Tetragonal Mn2RuGa3 from first principles

This crystal was derived from Mn2FeAl3 (P4/mmm) by replacing Al by Ga, then replacing Fe by Ru.

Method
VASP relaxed the cell in r2SCAN, with PBE PAW potentials (Mn_pv, Ga_d, Ru_pv), a 500 eV cutoff, Gaussian smearing of 0.1 eV. A copy was also relaxed with PBEsol (VASP) and the machine-learned potential PET-OMat-S.

Computing times, on virtual CPUs of a shared AMD EPYC server
Method | k-points | One run
r2SCAN (VASP) | 11×11×2 | not given
r2SCAN (GPAW) | 11×11×2 | 5.8 min on 8 CPUs
PBEsol (VASP) | 11×11×2 | not given
MS-PBEl (VASP) | 11×11×2 | not given
PET-OMat-S | n/a | under 1 s on 1 CPU
PBEsol+DMFT (w2dynamics) | 12×12×4 | not given
One run is the wall time to compute the 12-atom cell from scratch, at fixed geometry with those k-points, plus any analysis of its bands, orbitals and charges, which differs between methods. DMFT's k-points and times are for primitive cells, which can have fewer atoms, and one run covers its bands and all the iterations of its loop.

The cell's proportions changed by 42% as it relaxed. r2SCAN tends to overstate a metal's moments. The formation energy's elemental references include antiferromagnetic fcc Mn. The density of states is a broadened average over interpolated bands, and can be 20% or more from the value at the Fermi level itself. Bulk Mn2RuGa3 was computed with one antiparallel order, which can lower its symmetry. At its relaxed geometry under PBEsol, the parallel order ends within 15 meV per magnetic atom, so the true order is left open. That test may not hold for r2SCAN, which finds much larger moments.

Structure
Tetragonal, P4/mmm (No. 123), with a = 3.020 Å, c = 18.658 Å
Ga 1c (1/2, 1/2, 0), 2h (1/2, 1/2, 0.1734), 1d (1/2, 1/2, 1/2), 2h (1/2, 1/2, 0.3267)
Mn 2g (0, 0, 0.0875), 2g (0, 0, 0.4127)
Ru 2g (0, 0, 0.2501)

Properties
Formation energy (eV/atom): r2SCAN gives −0.227, PBEsol gives −0.159, PET-OMat-S gives −0.152
Volume per atom (Å³): r2SCAN gives 14.18, PBEsol gives 12.84, PET-OMat-S gives 13.83
Bulk modulus (GPa): PET-OMat-S gives 114
Density of states within 0.4 eV of E_F (states/eV per atom): r2SCAN gives 0.54, PBEsol gives 0.74

It has no band gap in r2SCAN, and the states at the Fermi level are mainly Mn d and Ru d. Dynamical mean-field theory (PBEsol+DMFT in w2dynamics; U = 6 eV and J = 0.76 eV on Mn d; U = 4.7 eV and J = 0.62 eV on Ru d) describes the paramagnet at 600 K. Such results depend on U and J. The paramagnet is a bad metal, in which d electrons of Mn scatter too strongly to form quasiparticles, so it has no mass enhancement. It has unscreened d moments of up to 3.0 μB.

Stability
At 0 K, PET-OMat-S finds it unstable, with imaginary vibration in a supercell of 48 atoms (down to 52i cm⁻¹).